Relaxed structures: BaAu2Ga2

In BaAu2Ga2, every Ga atom was replaced by Zn, In or Sn. Each began in the structure of BaAu2Ga2, and the atoms and the lattice relaxed within its symmetry.

BaAu2Ga2 (I4/mmm), relaxed in SOGGA (VASP):
{"group": "I4/mmm", "cell": {"a": 4.509, "c": 10.853}, "sites": [["Au", "4e", 0, 0, 0.3709], ["Ba", "2a", 0, 0, 0], ["Ga", "4d", 0, 0.5, 0.25]]}

BaAu2Ga2 (I4/mmm), relaxed in r2SCAN+SOC (our DFT code):
{"group": "I4/mmm", "cell": {"a": 4.568, "c": 11.016}, "sites": [["Au", "4e", 0, 0, 0.3669], ["Ba", "2a", 0, 0, 0], ["Ga", "4d", 0, 0.5, 0.25]]}

BaAu2Ga2 (I4/mmm), relaxed in HSE12s (our DFT code):
{"group": "I4/mmm", "cell": {"a": 4.58, "c": 11.239}, "sites": [["Au", "4e", 0, 0, 0.3678], ["Ba", "2a", 0, 0, 0], ["Ga", "4d", 0, 0.5, 0.25]]}

BaAu2Zn2 (I4/mmm), relaxed in PBEsol (our DFT code):
{"group": "I4/mmm", "cell": {"a": 4.483, "c": 11.008}, "sites": [["Au", "4e", 0, 0, 0.3722], ["Ba", "2a", 0, 0, 0], ["Zn", "4d", 0, 0.5, 0.25]]}

BaAu2Zn2 (I4/mmm), relaxed in SOGGA (VASP):
{"group": "I4/mmm", "cell": {"a": 4.451, "c": 10.996}, "sites": [["Au", "4e", 0, 0, 0.3733], ["Ba", "2a", 0, 0, 0], ["Zn", "4d", 0, 0.5, 0.25]]}

BaAu2Zn2 (I4/mmm), relaxed in r2SCAN+SOC (our DFT code):
{"group": "I4/mmm", "cell": {"a": 4.506, "c": 11.157}, "sites": [["Au", "4e", 0, 0, 0.371], ["Ba", "2a", 0, 0, 0], ["Zn", "4d", 0, 0.5, 0.25]]}

BaAu2Zn2 (I4/mmm), relaxed in HSE12s (our DFT code):
{"group": "I4/mmm", "cell": {"a": 4.54, "c": 11.422}, "sites": [["Au", "4e", 0, 0, 0.3734], ["Ba", "2a", 0, 0, 0], ["Zn", "4d", 0, 0.5, 0.25]]}

BaAu2Zn2 (I4/mmm), relaxed in HSE06 (our DFT code):
{"group": "I4/mmm", "cell": {"a": 4.535, "c": 11.378}, "sites": [["Au", "4e", 0, 0, 0.3733], ["Ba", "2a", 0, 0, 0], ["Zn", "4d", 0, 0.5, 0.25]]}

BaAu2In2 (I4/mmm), relaxed in PBEsol (our DFT code):
{"group": "I4/mmm", "cell": {"a": 4.603, "c": 11.986}, "sites": [["Au", "4e", 0, 0, 0.3851], ["Ba", "2a", 0, 0, 0], ["In", "4d", 0, 0.5, 0.25]]}

BaAu2In2 (I4/mmm), relaxed in SOGGA (VASP):
{"group": "I4/mmm", "cell": {"a": 4.583, "c": 11.902}, "sites": [["Au", "4e", 0, 0, 0.3852], ["Ba", "2a", 0, 0, 0], ["In", "4d", 0, 0.5, 0.25]]}

BaAu2In2 (I4/mmm), relaxed in r2SCAN+SOC (our DFT code):
{"group": "I4/mmm", "cell": {"a": 4.663, "c": 11.952}, "sites": [["Au", "4e", 0, 0, 0.383], ["Ba", "2a", 0, 0, 0], ["In", "4d", 0, 0.5, 0.25]]}

BaAu2In2 (I4/mmm), relaxed in HSE12s (our DFT code):
{"group": "I4/mmm", "cell": {"a": 4.686, "c": 12.117}, "sites": [["Au", "4e", 0, 0, 0.382], ["Ba", "2a", 0, 0, 0], ["In", "4d", 0, 0.5, 0.25]]}

BaAu2In2 (I4/mmm), relaxed in HSE06 (our DFT code):
{"group": "I4/mmm", "cell": {"a": 4.688, "c": 12.079}, "sites": [["Au", "4e", 0, 0, 0.3819], ["Ba", "2a", 0, 0, 0], ["In", "4d", 0, 0.5, 0.25]]}

BaAu2Sn2 (I4/mmm), relaxed in PBEsol (our DFT code):
{"group": "I4/mmm", "cell": {"a": 4.716, "c": 11.572}, "sites": [["Au", "4e", 0, 0, 0.3815], ["Ba", "2a", 0, 0, 0], ["Sn", "4d", 0, 0.5, 0.25]]}

BaAu2Sn2 (I4/mmm), relaxed in SOGGA (VASP):
{"group": "I4/mmm", "cell": {"a": 4.69, "c": 11.5}, "sites": [["Au", "4e", 0, 0, 0.3816], ["Ba", "2a", 0, 0, 0], ["Sn", "4d", 0, 0.5, 0.25]]}

BaAu2Sn2 (I4/mmm), relaxed in r2SCAN+SOC (our DFT code):
{"group": "I4/mmm", "cell": {"a": 4.764, "c": 11.582}, "sites": [["Au", "4e", 0, 0, 0.3798], ["Ba", "2a", 0, 0, 0], ["Sn", "4d", 0, 0.5, 0.25]]}

BaAu2Sn2 (I4/mmm), relaxed in HSE12s (our DFT code):
{"group": "I4/mmm", "cell": {"a": 4.71, "c": 11.999}, "sites": [["Au", "4e", 0, 0, 0.3825], ["Ba", "2a", 0, 0, 0], ["Sn", "4d", 0, 0.5, 0.25]]}

BaAu2Sn2 (I4/mmm), relaxed in HSE06 (our DFT code):
{"group": "I4/mmm", "cell": {"a": 4.713, "c": 11.97}, "sites": [["Au", "4e", 0, 0, 0.3824], ["Ba", "2a", 0, 0, 0], ["Sn", "4d", 0, 0.5, 0.25]]}

BaAu2Sn2 (I4/mmm), held on the lattice of BaAu2Ga2, relaxed in r2SCAN (our DFT code):
{"group": "I4/mmm", "cell": {"a": 4.578, "c": 11.073}, "sites": [["Au", "4e", 0, 0, 0.3807], ["Ba", "2a", 0, 0, 0], ["Sn", "4d", 0, 0.5, 0.25]]}

BaAu2Sn2 (I4/mmm), held on the lattice of BaAu2Ga2, relaxed in PBEsol (our DFT code):
{"group": "I4/mmm", "cell": {"a": 4.532, "c": 10.921}, "sites": [["Au", "4e", 0, 0, 0.3811], ["Ba", "2a", 0, 0, 0], ["Sn", "4d", 0, 0.5, 0.25]]}

BaAu2Sn2 (I4/mmm), held on the lattice of BaAu2Ga2, relaxed in SOGGA (VASP):
{"group": "I4/mmm", "cell": {"a": 4.509, "c": 10.852}, "sites": [["Au", "4e", 0, 0, 0.3811], ["Ba", "2a", 0, 0, 0], ["Sn", "4d", 0, 0.5, 0.25]]}

BaAu2Sn2 (I4/mmm), held on the lattice of BaAu2Ga2, relaxed in r2SCAN+SOC (our DFT code):
{"group": "I4/mmm", "cell": {"a": 4.568, "c": 11.016}, "sites": [["Au", "4e", 0, 0, 0.3805], ["Ba", "2a", 0, 0, 0], ["Sn", "4d", 0, 0.5, 0.25]]}

BaAu2Sn2 (I4/mmm), held on the lattice of BaAu2Ga2, relaxed in HSE12s (our DFT code):
{"group": "I4/mmm", "cell": {"a": 4.58, "c": 11.239}, "sites": [["Au", "4e", 0, 0, 0.3811], ["Ba", "2a", 0, 0, 0], ["Sn", "4d", 0, 0.5, 0.25]]}

BaAu2Sn2 (I4/mmm), held on the lattice of BaAu2Ga2, relaxed in HSE06 (our DFT code):
{"group": "I4/mmm", "cell": {"a": 4.58, "c": 11.198}, "sites": [["Au", "4e", 0, 0, 0.3809], ["Ba", "2a", 0, 0, 0], ["Sn", "4d", 0, 0.5, 0.25]]}
